Relaxed structures: FeCoPd2

In FeCoPd2, every Co atom was replaced by Ru or Pt. Each began in the structure of FeCoPd2, and the atoms and the lattice relaxed within its symmetry.

FePtPd2 (P3m1), held on the lattice of FeCoPd2, spin-polarized, relaxed in PBEsol (VASP):
{"group": "P3m1", "cell": {"a": 2.68, "c": 8.355}, "sites": [["Fe", "1a", 0, 0, 0.7476], ["Pd", "1b", "1/3", "2/3", 0.5139], ["Pd", "1c", "2/3", "1/3", 0.2526], ["Pt", "1b", "1/3", "2/3", 0.9859]]}
